Relaxed structures: CoPt9Ni2

One point defect at a time was put into CoPt9Ni2: Co-on-Ni antisite; Pt-on-Ni antisite; Pt vacancy (site 3 of 4). The perfect cell has 48 atoms. Its lattice was held, and the atoms relaxed.

CoPt9Ni2 (P4/mmm), spin-polarized, relaxed in PBEsol:
{"group": "P4/mmm", "cell": {"a": 3.824, "c": 11.492}, "sites": [["Co", "1a", 0, 0, 0], ["Ni", "2g", 0, 0, 0.3336], ["Pt", "1c", 0.5, 0.5, 0], ["Pt", "2e", 0, 0.5, 0.5], ["Pt", "2h", 0.5, 0.5, 0.3332], ["Pt", "4i", 0, 0.5, 0.1662]]}

A neutral Co-on-Ni antisite in CoPt9Ni2 (P4/mmm), 48-atom cell, spin-polarized, relaxed in PBEsol:
{"group": "I4mm", "cell": {"a": 7.647, "c": 22.984}, "sites": [["Co", "2a", 0, 0, 0.168], ["Co", "2a", 0, 0, 0.5003], ["Co", "2a", 0, 0, 0.9998], ["Co", "4b", 0, 0.5, 0.4995], ["Ni", "2a", 0, 0, 0.3333], ["Ni", "2a", 0, 0, 0.6669], ["Ni", "2a", 0, 0, 0.8333], ["Ni", "4b", 0, 0.5, 0.1668], ["Ni", "4b", 0, 0.5, 0.333], ["Pt", "8c", 0.2495, 0.2495, 0.1666], ["Pt", "8c", 0.2499, 0.2499, 0.3334], ["Pt", "8c", 0.2499, 0.2499, 0.0001], ["Pt", "8d", 0, 0.2495, 0.0832], ["Pt", "8d", 0, 0.2498, 0.417], ["Pt", "8d", 0, 0.2499, 0.7499], ["Pt", "8d", 0, 0.2499, 0.2499], ["Pt", "8d", 0, 0.2501, 0.9168], ["Pt", "8d", 0, 0.2501, 0.5832]]}

A neutral Co-on-Ni antisite in CoPt9Ni2 (P4/mmm), 48-atom cell, spin-polarized, relaxed in r2SCAN (doubtful):
{"group": "I4mm", "cell": {"a": 7.713, "c": 23.158}, "sites": [["Co", "2a", 0, 0, 0.0001], ["Co", "2a", 0, 0, 0.1679], ["Co", "2a", 0, 0, 0.4999], ["Co", "4b", 0, 0.5, 0.4995], ["Ni", "2a", 0, 0, 0.3318], ["Ni", "2a", 0, 0, 0.6683], ["Ni", "2a", 0, 0, 0.8319], ["Ni", "4b", 0, 0.5, 0.1682], ["Ni", "4b", 0, 0.5, 0.3326], ["Pt", "8c", 0.2483, 0.2483, 0.8334], ["Pt", "8c", 0.2491, 0.2491, 0.1666], ["Pt", "8c", 0.2494, 0.2494, 0.5], ["Pt", "8d", 0, 0.249, 0.2504], ["Pt", "8d", 0, 0.2491, 0.4162], ["Pt", "8d", 0, 0.25, 0.5839], ["Pt", "8d", 0, 0.2501, 0.0832], ["Pt", "8d", 0, 0.2507, 0.9167], ["Pt", "8d", 0, 0.2512, 0.7495]]}

A neutral Pt-on-Ni antisite in CoPt9Ni2 (P4/mmm), 48-atom cell, spin-polarized, relaxed in PBEsol:
{"group": "I4mm", "cell": {"a": 7.647, "c": 22.984}, "sites": [["Co", "2a", 0, 0, 0.4994], ["Co", "2a", 0, 0, 0.9997], ["Co", "4b", 0, 0.5, 0.4998], ["Ni", "2a", 0, 0, 0.3333], ["Ni", "2a", 0, 0, 0.6666], ["Ni", "2a", 0, 0, 0.8338], ["Ni", "4b", 0, 0.5, 0.1669], ["Ni", "4b", 0, 0.5, 0.3335], ["Pt", "2a", 0, 0, 0.1668], ["Pt", "8c", 0.2463, 0.2463, 0.6666], ["Pt", "8c", 0.2496, 0.2496, 0.8339], ["Pt", "8c", 0.2497, 0.2497, 0.4995], ["Pt", "8d", 0, 0.2488, 0.7506], ["Pt", "8d", 0, 0.249, 0.5824], ["Pt", "8d", 0, 0.25, 0.9169], ["Pt", "8d", 0, 0.2501, 0.4168], ["Pt", "8d", 0, 0.2533, 0.082], ["Pt", "8d", 0, 0.2534, 0.2512]]}

A neutral Pt-on-Ni antisite in CoPt9Ni2 (P4/mmm), 48-atom cell, spin-polarized, relaxed in r2SCAN:
{"group": "I4mm", "cell": {"a": 7.713, "c": 23.158}, "sites": [["Co", "2a", 0, 0, 0.4995], ["Co", "2a", 0, 0, 0.9996], ["Co", "4b", 0, 0.5, 0.4998], ["Ni", "2a", 0, 0, 0.3324], ["Ni", "2a", 0, 0, 0.6682], ["Ni", "2a", 0, 0, 0.8327], ["Ni", "4b", 0, 0.5, 0.1683], ["Ni", "4b", 0, 0.5, 0.3319], ["Pt", "2a", 0, 0, 0.1676], ["Pt", "8c", 0.2461, 0.2461, 0.6665], ["Pt", "8c", 0.2482, 0.2482, 0.3339], ["Pt", "8c", 0.2498, 0.2498, 0.9995], ["Pt", "8d", 0, 0.2471, 0.7511], ["Pt", "8d", 0, 0.2485, 0.5826], ["Pt", "8d", 0, 0.2493, 0.9162], ["Pt", "8d", 0, 0.251, 0.4167], ["Pt", "8d", 0, 0.2538, 0.0826], ["Pt", "8d", 0, 0.2553, 0.2507]]}

A neutral Pt vacancy (site 3 of 4) in CoPt9Ni2 (P4/mmm), 48-atom cell, spin-polarized, relaxed in PBEsol:
{"group": "I4mm", "cell": {"a": 7.647, "c": 22.984}, "sites": [["Co", "8c", 0.2492, 0.2492, 0.2509], ["Ni", "8c", 0.2477, 0.2477, 0.4172], ["Ni", "8c", 0.2488, 0.2488, 0.5819], ["Pt", "2a", 0, 0, 0.0835], ["Pt", "2a", 0, 0, 0.2518], ["Pt", "2a", 0, 0, 0.5819], ["Pt", "2a", 0, 0, 0.7499], ["Pt", "2a", 0, 0, 0.9167], ["Pt", "4b", 0, 0.5, 0.0832], ["Pt", "4b", 0, 0.5, 0.2502], ["Pt", "4b", 0, 0.5, 0.4166], ["Pt", "8d", 0, 0.2447, 0.4971], ["Pt", "8d", 0, 0.2455, 0.3359], ["Pt", "8d", 0, 0.2498, 0.1673], ["Pt", "8d", 0, 0.2501, 0.6665], ["Pt", "8d", 0, 0.2511, 0.8333], ["Pt", "8d", 0, 0.2514, 0.9999]]}

A neutral Pt vacancy (site 3 of 4) in CoPt9Ni2 (P4/mmm), 48-atom cell, spin-polarized, relaxed in r2SCAN (doubtful):
{"group": "I4mm", "cell": {"a": 7.713, "c": 23.158}, "sites": [["Co", "8c", 0.2495, 0.2495, 0.2508], ["Ni", "8c", 0.2463, 0.2463, 0.4174], ["Ni", "8c", 0.2493, 0.2493, 0.5816], ["Pt", "2a", 0, 0, 0.0834], ["Pt", "2a", 0, 0, 0.2521], ["Pt", "2a", 0, 0, 0.5818], ["Pt", "2a", 0, 0, 0.7503], ["Pt", "2a", 0, 0, 0.9165], ["Pt", "4b", 0, 0.5, 0.0833], ["Pt", "4b", 0, 0.5, 0.2499], ["Pt", "4b", 0, 0.5, 0.4167], ["Pt", "8d", 0, 0.2452, 0.4977], ["Pt", "8d", 0, 0.2461, 0.3358], ["Pt", "8d", 0, 0.2494, 0.1671], ["Pt", "8d", 0, 0.2496, 0.6661], ["Pt", "8d", 0, 0.2509, 0.9998], ["Pt", "8d", 0, 0.2513, 0.8336]]}
